Orthorhombic BaAg2SiSe2S2 from first principles

This crystal was derived from BaAg2SiSe4 (I-42m) by replacing 50% of the Se by S in an ordered pattern.

We optimised the atoms and lattice with plane-wave HSE06 in our DFT code, keeping the symmetry. For comparison we relaxed it with r2SCAN (our DFT code) and the machine-learned potential PET-OMat-S+D3(BJ).

Computing times, on virtual CPUs of a shared AMD EPYC server
Method | k-points | One run
HSE06 (our DFT code) | 5×5×5 | 53 s on 4 CPUs
r2SCAN (our DFT code) | 5×5×5 | 79 s on 1 CPU
r2SCAN+D3(BJ) (VASP) | 5×5×5 | not given
MS1 (VASP) | 5×5×5 | not given
DSH (VASP) | 3×3×3 | not given
PET-OMat-S+D3(BJ) | n/a | under 1 s on 1 CPU
One run is the wall time to compute the 8-atom cell from scratch, at fixed geometry with those k-points, plus any analysis of its bands, orbitals and charges, which differs between methods. One run of DSH (VASP) leaves out the run for its permittivity.

A machine-learned potential finds that this structure, once disturbed, distorts and gains at least 5 meV per atom. The formation energy's elemental references include the S8 molecule.

{"space_group": "Fmm2 (No. 42)", "abc_angstrom": [9.696, 9.941, 8.262], "angles": [90, 90, 90], "sites": [["Si", "4a", 0, 0, 0.4892], ["Se", "8c", 0, 0.3128, 0.1485], ["S", "8d", 0.182, 0, 0.3467], ["Ag", "8b", 0.25, 0.25, 0.26], ["Ba", "4a", 0, 0, 0.0003]]}

At 0 K, HSE06 finds no imaginary vibration at the zone centre, though PBEsol in our DFT code finds a vibration that is very soft or unstable.

Band gap (eV): HSE06 gives 1.65, r2SCAN gives 1.08
Formation energy (eV/atom): HSE06 gives −0.982, r2SCAN gives −1.003, PET-OMat-S+D3(BJ) gives −0.877
Volume per atom (Å³): HSE06 gives 24.88, r2SCAN gives 24.67, PET-OMat-S+D3(BJ) gives 24.00
Harmonic-mean electron mass (m_e): r2SCAN gives 0.213
Harmonic-mean hole mass (m_e): r2SCAN gives 0.49

In HSE06 the gap is indirect. Local-orbital optB88-vdW in the program CP2K disagrees on the band gap, giving 0.45 eV. The hybrid DSH in the program VASP disagrees on the band gap, giving 2.24 eV.